Relaxed structures: TaNbN2

In TaNbN2, every N atom was replaced by C or P. Each began in the structure of TaNbN2, and the atoms and the lattice relaxed within its symmetry.

TaNbC2 (Pmm2), relaxed in LDA (SIESTA):
{"group": "Pmm2", "cell": {"a": 2.842, "b": 3.008, "c": 5.209}, "sites": [["C", "1a", 0, 0, 0.3367], ["C", "1b", 0, 0.5, 0.8299], ["Nb", "1d", 0.5, 0.5, 0.1669], ["Ta", "1c", 0.5, 0, 0.6665]]}

TaNbP2 (Pmm2), relaxed in r2SCAN (VASP):
{"group": "Pmm2", "cell": {"a": 3.319, "b": 3.325, "c": 5.762}, "sites": [["Nb", "1d", 0.5, 0.5, 0.1672], ["P", "1a", 0, 0, 0.3339], ["P", "1b", 0, 0.5, 0.8329], ["Ta", "1c", 0.5, 0, 0.666]]}

TaNbP2 (Pmm2), relaxed in LDA (SIESTA):
{"group": "Pmm2", "cell": {"a": 3.267, "b": 3.303, "c": 5.663}, "sites": [["Nb", "1d", 0.5, 0.5, 0.8328], ["P", "1a", 0, 0, 0.6658], ["P", "1c", 0.5, 0, 0.1674], ["Ta", "1b", 0, 0.5, 0.3339]]}

TaNbC2 (Pmm2), held on the lattice of TaNbN2, relaxed in LDA (SIESTA):
{"group": "Pmm2", "cell": {"a": 2.847, "b": 2.914, "c": 5.045}, "sites": [["C", "1a", 0, 0, 0.336], ["C", "1b", 0, 0.5, 0.8306], ["Nb", "1d", 0.5, 0.5, 0.1668], ["Ta", "1c", 0.5, 0, 0.6667]]}
